HfZr2CrF12 (R-3m)

HfZr2CrF12 was derived from HfZr2MoF12 (R-3m; itself made from ZrVF6 by substitution) by replacing Mo by Cr.

The geometry is from PBEsol (VASP, 520 eV cutoff) under symmetry constraints. Values from the machine-learned potential PET-OMat-S follow a separate relaxation.

Computing times, on virtual CPUs of a shared server
Method | k-points | One run
PBEsol (VASP) | 6×6×6 | 4.5 min on 12 CPUs
PET-OMat-S | n/a | under 1 s on 1 CPU
One run is the wall time to compute the 16-atom cell from scratch, at fixed geometry with those k-points, plus any analysis of its bands, orbitals and charges, which differs between methods.

The density of states is a broadened average over interpolated bands, and can be 20% or more from the value at the Fermi level itself. PBEsol often misses the gap of magnetic compounds like this one. The spins were started parallel, and another order may lie lower.

Property | Method and value
Formation energy (eV/atom) | PBEsol gives −3.227
Spin moment per atom (μB) | PBEsol gives 0.19
Volume per atom (Å³) | PBEsol gives 17.88, PET-OMat-S gives 18.35
Density of states within 0.4 eV of E_F (states/eV per atom) | PBEsol gives 0.55

It has no band gap in PBEsol, and the states at the Fermi level are mainly Cr d and Zr d.

At 0 K, PET-OMat-S finds it unstable, with imaginary vibration at the zone centre (down to 99i cm⁻¹).

The crystal is trigonal (R-3m). Its primitive cell in fractional coordinates:
a, b, c = 5.882, 5.882, 10.132 Å; α, β, γ = 106.87°, 106.87°, 60°
F 0.8729 0.8729 0.1183
F 0.3726 0.8729 0.1183
F 0.1271 0.1271 0.8817
F 0.8729 0.3726 0.1183
F 0.1271 0.6274 0.8817
F 0.6274 0.1271 0.8817
F 0.3799 0.3799 0.6382
F 0.8784 0.3799 0.6382
F 0.6201 0.6201 0.3618
F 0.3799 0.8784 0.6382
F 0.6201 0.1216 0.3618
F 0.1216 0.6201 0.3618
Zr 0.2486 0.2486 0.7457
Zr 0.7514 0.7514 0.2543
Cr 0.5 0.5 0.5
Hf 0 0 0